Relaxed structures: Cs2PuCl6

Biaxial strain was applied to Cs2PuCl6 in the (11-20) plane. Positive strain is tensile. The atoms and the rest of the lattice relaxed, so that the only stress is the imposed one.

Cs2PuCl6 (P-3m1), +0.8% biaxial strain in the (11-20) plane, spin-polarized, relaxed in PBEsol:
{"group": "C2/m", "cell": {"a": 12.869, "b": 7.336, "c": 6.077, "beta": 90.0}, "sites": [["Cl", "4i", 0.1665, 0, 0.2349], ["Cl", "8j", 0.0832, 0.2517, 0.7645], ["Cs", "4i", 0.1674, 0.5, 0.2617], ["Pu", "2a", 0, 0, 0]]}

Cs2PuCl6 (P-3m1), +0.8% biaxial strain in the (11-20) plane, spin-polarized, relaxed in r2SCAN:
{"group": "C2/m", "cell": {"a": 13.274, "b": 7.562, "c": 6.003, "beta": 90.0}, "sites": [["Cl", "4i", 0.1676, 0, 0.2284], ["Cl", "8j", 0.0838, 0.2535, 0.771], ["Cs", "4i", 0.1674, 0.5, 0.2674], ["Pu", "2a", 0, 0, 0]]}

Cs2PuCl6 (P-3m1), +1.6% biaxial strain in the (11-20) plane, spin-polarized, relaxed in PBEsol:
{"group": "C2/m", "cell": {"a": 12.971, "b": 7.304, "c": 6.125, "beta": 90.0}, "sites": [["Cl", "4i", 0.1654, 0, 0.2332], ["Cl", "8j", 0.0828, 0.2522, 0.7658], ["Cs", "4i", 0.1679, 0.5, 0.2614], ["Pu", "2a", 0, 0, 0]]}

Cs2PuCl6 (P-3m1), +2.4% biaxial strain in the (11-20) plane, spin-polarized, relaxed in PBEsol:
{"group": "C2/m", "cell": {"a": 13.073, "b": 7.277, "c": 6.174, "beta": 90.0}, "sites": [["Cl", "4i", 0.1644, 0, 0.2315], ["Cl", "8j", 0.0823, 0.2526, 0.7672], ["Cs", "4i", 0.1682, 0.5, 0.2599], ["Pu", "2a", 0, 0, 0]]}

Cs2PuCl6 (P-3m1), +2.4% biaxial strain in the (11-20) plane, other dimensions held, spin-polarized, relaxed in PBEsol:
{"group": "C2/m", "cell": {"a": 13.073, "b": 7.371, "c": 6.174, "beta": 90.0}, "sites": [["Cl", "4i", 0.1644, 0, 0.2313], ["Cl", "8j", 0.0822, 0.2506, 0.768], ["Cs", "4i", 0.1675, 0.5, 0.2576], ["Pu", "2a", 0, 0, 0]]}

Cs2PuCl6 (P-3m1), +2.4% biaxial strain in the (11-20) plane, other dimensions held, spin-polarized, relaxed in r2SCAN:
{"group": "C2/m", "cell": {"a": 13.485, "b": 7.603, "c": 6.098, "beta": 90.0}, "sites": [["Cl", "4i", 0.1657, 0, 0.2248], ["Cl", "8j", 0.0828, 0.2523, 0.7743], ["Cs", "4i", 0.1677, 0.5, 0.2653], ["Pu", "2a", 0, 0, 0]]}
